Relaxed structures: Ag3AsO4

In Ag3AsO4, one As atom in 4 was replaced by Co or Cu. All runs used one cell of 32 atoms, in which the atoms and the lattice relaxed.

Co substituting for As in Ag3AsO4 (P-43n), 1 in 4, spin-polarized, relaxed in r2SCAN:
{"group": "F23", "cell": {"a": 12.199}, "sites": [["Ag", "48h", 0.0016, 0.1211, 0.2463], ["As", "4b", 0, 0, 0.5], ["As", "4c", 0.25, 0.25, 0.25], ["As", "4d", 0.25, 0.25, 0.75], ["Co", "4a", 0, 0, 0], ["O", "16e", 0.0808, 0.0808, 0.5808], ["O", "16e", 0.086, 0.086, 0.086], ["O", "16e", 0.1694, 0.1694, 0.3306], ["O", "16e", 0.1695, 0.1695, 0.8305]]}

Co substituting for As in Ag3AsO4 (P-43n), 1 in 4, spin-polarized, relaxed in PBEsol (doubtful):
{"group": "F23", "cell": {"a": 12.107}, "sites": [["Ag", "48h", 0.0021, 0.1228, 0.246], ["As", "4b", 0, 0, 0.5], ["As", "4c", 0.25, 0.25, 0.25], ["As", "4d", 0.25, 0.25, 0.75], ["Co", "4a", 0, 0, 0], ["O", "16e", 0.0822, 0.0822, 0.5822], ["O", "16e", 0.0853, 0.0853, 0.0853], ["O", "16e", 0.1679, 0.1679, 0.3321], ["O", "16e", 0.1681, 0.1681, 0.8319]]}

Co substituting for As in Ag3AsO4 (P-43n), 1 in 4, spin-polarized, relaxed in r2SCAN+rVV10:
{"group": "F23", "cell": {"a": 12.127}, "sites": [["Ag", "48h", 0.0014, 0.1213, 0.2464], ["As", "4b", 0, 0, 0.5], ["As", "4c", 0.25, 0.25, 0.25], ["As", "4d", 0.25, 0.25, 0.75], ["Co", "4a", 0, 0, 0], ["O", "16e", 0.0812, 0.0812, 0.5812], ["O", "16e", 0.0864, 0.0864, 0.0864], ["O", "16e", 0.169, 0.169, 0.331], ["O", "16e", 0.1691, 0.1691, 0.8309]]}

Cu substituting for As in Ag3AsO4 (P-43n), 1 in 4, spin-polarized, relaxed in r2SCAN:
{"group": "F23", "cell": {"a": 12.187}, "sites": [["Ag", "48h", 0.002, 0.1199, 0.2456], ["As", "4b", 0, 0, 0.5], ["As", "4c", 0.25, 0.25, 0.25], ["As", "4d", 0.25, 0.25, 0.75], ["Cu", "4a", 0, 0, 0], ["O", "16e", 0.0809, 0.0809, 0.5809], ["O", "16e", 0.0879, 0.0879, 0.0879], ["O", "16e", 0.1692, 0.1692, 0.3308], ["O", "16e", 0.1695, 0.1695, 0.8305]]}

Cu substituting for As in Ag3AsO4 (P-43n), 1 in 4, spin-polarized, relaxed in PBEsol:
{"group": "F23", "cell": {"a": 12.086}, "sites": [["Ag", "48h", 0.0023, 0.119, 0.2453], ["As", "4b", 0, 0, 0.5], ["As", "4c", 0.25, 0.25, 0.25], ["As", "4d", 0.25, 0.25, 0.75], ["Cu", "4a", 0, 0, 0], ["O", "16e", 0.0825, 0.0825, 0.5825], ["O", "16e", 0.0901, 0.0901, 0.0901], ["O", "16e", 0.1676, 0.1676, 0.3324], ["O", "16e", 0.168, 0.168, 0.832]]}

Cu substituting for As in Ag3AsO4 (P-43n), 1 in 4, spin-polarized, relaxed in r2SCAN+rVV10:
{"group": "F23", "cell": {"a": 12.114}, "sites": [["Ag", "48h", 0.0018, 0.1199, 0.2458], ["As", "4b", 0, 0, 0.5], ["As", "4c", 0.25, 0.25, 0.25], ["As", "4d", 0.25, 0.25, 0.75], ["Cu", "4a", 0, 0, 0], ["O", "16e", 0.0814, 0.0814, 0.5814], ["O", "16e", 0.0885, 0.0885, 0.0885], ["O", "16e", 0.1688, 0.1688, 0.3312], ["O", "16e", 0.1691, 0.1691, 0.8309]]}
